Relaxed structures: MnB2TiO6

One point defect at a time was put into MnB2TiO6: Ti-on-Mn antisite; Li interstitial. The perfect cell has 40 atoms. Its lattice was held, and the atoms relaxed.

MnB2TiO6 (R-3), spin-polarized, relaxed in r2SCAN:
{"group": "R-3", "cell": {"a": 4.701, "c": 14.855}, "sites": [["B", "6c", 0, 0, 0.2443], ["Mn", "3a", 0, 0, 0], ["O", "18f", 0.0251, 0.7207, 0.2449], ["Ti", "3b", 0, 0, 0.5]]}

MnB2TiO6 (R-3), spin-polarized, relaxed in PBEsol:
{"group": "R-3", "cell": {"a": 4.684, "c": 14.705}, "sites": [["B", "6c", 0, 0, 0.2454], ["Mn", "3a", 0, 0, 0], ["O", "18f", 0.0214, 0.7165, 0.2459], ["Ti", "3b", 0, 0, 0.5]]}

MnB2TiO6 (R-3), spin-polarized, relaxed in r2SCAN+rVV10:
{"group": "R-3", "cell": {"a": 4.693, "c": 14.755}, "sites": [["B", "6c", 0, 0, 0.2447], ["Mn", "3a", 0, 0, 0], ["O", "18f", 0.0243, 0.7197, 0.2452], ["Ti", "3b", 0, 0, 0.5]]}

A neutral Ti-on-Mn antisite in MnB2TiO6 (R-3), 40-atom cell, spin-polarized, relaxed in r2SCAN:
{"group": "R-3", "cell": {"a": 9.403, "c": 14.855}, "sites": [["B", "6c", 0, 0, 0.2453], ["B", "18f", 0.0015, 0.5031, 0.7542], ["Mn", "9e", 0, 0.5, 0], ["O", "18f", 0.0095, 0.151, 0.7546], ["O", "18f", 0.0116, 0.6539, 0.7554], ["O", "18f", 0.017, 0.1885, 0.0832], ["O", "18f", 0.0292, 0.8453, 0.5776], ["Ti", "3a", 0, 0, 0], ["Ti", "3b", 0, 0, 0.5], ["Ti", "9d", 0, 0.5, 0.5]]}

A neutral Ti-on-Mn antisite in MnB2TiO6 (R-3), 40-atom cell, spin-polarized, relaxed in PBEsol:
{"group": "R-3", "cell": {"a": 9.367, "c": 14.705}, "sites": [["B", "6c", 0, 0, 0.2462], ["B", "18f", 0.0012, 0.5028, 0.7532], ["Mn", "9e", 0, 0.5, 0], ["O", "18f", 0.0078, 0.1513, 0.7539], ["O", "18f", 0.0098, 0.654, 0.7544], ["O", "18f", 0.0166, 0.1863, 0.0826], ["O", "18f", 0.0267, 0.8429, 0.5788], ["Ti", "3a", 0, 0, 0], ["Ti", "3b", 0, 0, 0.5], ["Ti", "9d", 0, 0.5, 0.5]]}

A neutral Ti-on-Mn antisite in MnB2TiO6 (R-3), 40-atom cell, spin-polarized, relaxed in r2SCAN+rVV10:
{"group": "R-3", "cell": {"a": 9.385, "c": 14.755}, "sites": [["B", "6c", 0, 0, 0.2458], ["B", "18f", 0.0013, 0.5029, 0.7539], ["Mn", "9e", 0, 0.5, 0], ["O", "18f", 0.0091, 0.1511, 0.7542], ["O", "18f", 0.0111, 0.6539, 0.7551], ["O", "18f", 0.0168, 0.1882, 0.0831], ["O", "18f", 0.0284, 0.8448, 0.578], ["Ti", "3a", 0, 0, 0], ["Ti", "3b", 0, 0, 0.5], ["Ti", "9d", 0, 0.5, 0.5]]}

A neutral Li interstitial in MnB2TiO6 (R-3), 40-atom cell, spin-polarized, relaxed in r2SCAN:
{"group": "R3", "cell": {"a": 9.403, "c": 14.855}, "sites": [["B", "3a", 0, 0, 0.2566], ["B", "3a", 0, 0, 0.7275], ["B", "9b", 0.1669, 0.8314, 0.5894], ["B", "9b", 0.1678, 0.3371, 0.0811], ["Li", "3a", 0, 0, 0.8563], ["Mn", "3a", 0, 0, 0.5016], ["Mn", "9b", 0.1668, 0.3371, 0.8354], ["O", "9b", 0.009, 0.6511, 0.2552], ["O", "9b", 0.0108, 0.1509, 0.2554], ["O", "9b", 0.0164, 0.1962, 0.5885], ["O", "9b", 0.026, 0.344, 0.0801], ["O", "9b", 0.0274, 0.8429, 0.0844], ["O", "9b", 0.149, 0.1399, 0.7414], ["O", "9b", 0.1561, 0.6807, 0.0801], ["O", "9b", 0.1778, 0.0261, 0.9226], ["Ti", "3a", 0, 0, 0.0163], ["Ti", "9b", 0.003, 0.5013, 0.9997]]}

A neutral Li interstitial in MnB2TiO6 (R-3), 40-atom cell, spin-polarized, relaxed in PBEsol:
{"group": "R3", "cell": {"a": 9.367, "c": 14.705}, "sites": [["B", "3a", 0, 0, 0.2556], ["B", "3a", 0, 0, 0.7262], ["B", "9b", 0.1667, 0.8316, 0.5888], ["B", "9b", 0.1681, 0.3372, 0.0821], ["Li", "3a", 0, 0, 0.8557], ["Mn", "3a", 0, 0, 0.5017], ["Mn", "9b", 0.1667, 0.3363, 0.8354], ["O", "9b", 0.008, 0.6518, 0.2545], ["O", "9b", 0.0084, 0.1509, 0.2546], ["O", "9b", 0.0158, 0.1938, 0.5878], ["O", "9b", 0.0244, 0.3429, 0.0809], ["O", "9b", 0.0254, 0.8406, 0.0853], ["O", "9b", 0.1491, 0.142, 0.7416], ["O", "9b", 0.1578, 0.68, 0.081], ["O", "9b", 0.178, 0.0244, 0.9223], ["Ti", "3a", 0, 0, 0.0165], ["Ti", "9b", 0.0034, 0.5014, 0.9998]]}

A neutral Li interstitial in MnB2TiO6 (R-3), 40-atom cell, spin-polarized, relaxed in r2SCAN+rVV10:
{"group": "R3", "cell": {"a": 9.385, "c": 14.755}, "sites": [["B", "3a", 0, 0, 0.2522], ["B", "3a", 0, 0, 0.723], ["B", "9b", 0.1668, 0.8314, 0.5852], ["B", "9b", 0.1678, 0.3371, 0.0776], ["Li", "3a", 0, 0, 0.852], ["Mn", "3a", 0, 0, 0.4976], ["Mn", "9b", 0.1665, 0.3364, 0.8314], ["O", "9b", 0.0086, 0.6512, 0.2509], ["O", "9b", 0.0102, 0.1509, 0.2511], ["O", "9b", 0.0163, 0.1957, 0.5842], ["O", "9b", 0.0255, 0.3437, 0.0765], ["O", "9b", 0.0269, 0.8423, 0.0807], ["O", "9b", 0.1491, 0.1403, 0.7376], ["O", "9b", 0.1565, 0.6806, 0.0765], ["O", "9b", 0.1777, 0.0257, 0.9187], ["Ti", "3a", 0, 0, 0.0125], ["Ti", "9b", 0.0033, 0.5014, 0.9957]]}
